Relaxed structures: MgSc2Ir

The outermost plane of Ir on both faces of a (110) film of MgSc2Ir was replaced by Co, Ru or Rh. The film has 16 atoms in its cell. They relaxed, at the in-plane lattice that an earlier step gave it.

A (110) film of MgSc2Ir, about 9 Å thick (on the ordered crystal's own axes), relaxed in PBEsol:
16
Lattice="8.2786 0 0 0 4.3903 0 0 0 19.5862" pbc="T T F"
Sc 2.656 2.195 6.306
Sc 5.623 2.195 6.306
Mg 0 0 6.548
Ir 4.139 0 6.612
Sc 2.528 0 8.65
Sc 5.75 0 8.65
Mg 0 2.195 8.674
Ir 4.139 2.195 8.674
Mg 0 0 10.912
Ir 4.139 0 10.912
Sc 2.528 2.195 10.936
Sc 5.75 2.195 10.936
Mg 0 2.195 13.039
Ir 4.139 2.195 12.975
Sc 2.656 0 13.28
Sc 5.623 0 13.28

A (110) film of MgSc2Ir, about 9 Å thick (on the ordered crystal's own axes), with Co for the outermost Ir, relaxed in PBEsol:
16
Lattice="8.2786 0 0 0 4.3903 0 0 0 19.9739" pbc="T T F"
Sc 2.68 2.195 6.572
Sc 5.598 2.195 6.572
Mg 0 0 6.736
Co 4.139 0 6.959
Sc 2.543 0 8.833
Sc 5.735 0 8.833
Mg 0 2.195 8.869
Ir 4.139 2.195 8.853
Mg 0 0 11.105
Ir 4.139 0 11.121
Sc 2.543 2.195 11.141
Sc 5.735 2.195 11.141
Co 4.139 2.195 13.015
Mg 0 2.195 13.238
Sc 2.68 0 13.402
Sc 5.598 0 13.402

A (110) film of MgSc2Ir, about 9 Å thick (on the ordered crystal's own axes), with Ru for the outermost Ir, relaxed in PBEsol:
16
Lattice="8.2786 0 0 0 4.3903 0 0 0 19.9739" pbc="T T F"
Sc 2.649 2.195 6.531
Sc 5.629 2.195 6.531
Mg 0 0 6.724
Ru 4.139 0 6.815
Sc 2.537 0 8.833
Sc 5.742 0 8.833
Mg 0 2.195 8.864
Ir 4.139 2.195 8.874
Mg 0 0 11.11
Ir 4.139 0 11.1
Sc 2.537 2.195 11.141
Sc 5.742 2.195 11.141
Ru 4.139 2.195 13.159
Mg 0 2.195 13.25
Sc 2.649 0 13.443
Sc 5.629 0 13.443

A (110) film of MgSc2Ir, about 9 Å thick (on the ordered crystal's own axes), with Rh for the outermost Ir, relaxed in PBEsol:
16
Lattice="8.2786 0 0 0 4.3903 0 0 0 19.9739" pbc="T T F"
Sc 2.642 2.195 6.535
Sc 5.637 2.195 6.535
Mg 0 0 6.737
Rh 4.139 0 6.827
Sc 2.527 0 8.85
Sc 5.752 0 8.85
Mg 0 2.195 8.868
Ir 4.139 2.195 8.853
Mg 0 0 11.106
Ir 4.139 0 11.121
Sc 2.527 2.195 11.124
Sc 5.752 2.195 11.124
Rh 4.139 2.195 13.147
Mg 0 2.195 13.237
Sc 2.642 0 13.439
Sc 5.637 0 13.439
